Relaxed structures: SrNi2As2

Films of SrNi2As2 with (100) faces were cut to different thicknesses. Each has the bulk's composition, and bare surfaces. Indices refer to the conventional cell of the ordered crystal (I4/mmm). The in-plane lattice was held at the bulk's, and all atoms relaxed.

The (100) surface of SrNi2As2 (I4/mmm), 4.2 Å film, relaxed in PBE (VASP):
10
Lattice="10.641 0 0 0 4.1547 0 0 0 15.0773" pbc="T T F"
As 2.435 2.077 5.956
As 8.206 2.077 5.956
Ni 2.924 0 6.816
Ni 7.717 0 6.816
Sr 0 0 7.281
Sr 5.321 2.077 7.796
Ni 2.397 2.077 8.262
Ni 8.244 2.077 8.262
As 2.886 0 9.122
As 7.755 0 9.122

The (100) surface of SrNi2As2 (I4/mmm), 6.2 Å film, relaxed in PBE (VASP):
15
Lattice="10.641 0 0 0 4.1547 0 0 0 17.1546" pbc="T T F"
As 1.777 2.077 6.342
As 8.864 2.077 6.342
Sr 5.321 2.077 6.389
Ni 2.647 0 6.75
Ni 7.994 0 6.75
Sr 0 0 8.577
As 3.958 0 8.577
As 6.683 0 8.577
Ni 2.709 2.077 8.577
Ni 7.932 2.077 8.577
Ni 2.647 0 10.404
Ni 7.994 0 10.404
As 1.777 2.077 10.812
Sr 5.321 2.077 10.766
As 8.864 2.077 10.812

The (100) surface of SrNi2As2 (I4/mmm), 8.3 Å film, relaxed in PBE (VASP):
20
Lattice="10.641 0 0 0 4.1547 0 0 0 19.2319" pbc="T T F"
As 2.046 2.077 6.213
As 8.595 2.077 6.213
Sr 5.321 2.077 6.504
Ni 2.833 0 6.821
Ni 7.808 0 6.821
Sr 0 0 8.054
Ni 2.834 2.077 8.449
Ni 7.807 2.077 8.449
As 3.913 0 8.848
As 6.728 0 8.848
As 1.408 2.077 10.384
As 9.233 2.077 10.384
Ni 2.486 0 10.783
Ni 8.155 0 10.783
Sr 5.321 2.077 11.178
Ni 2.488 2.077 12.411
Ni 8.153 2.077 12.411
Sr 0 0 12.728
As 3.275 0 13.019
As 7.366 0 13.019
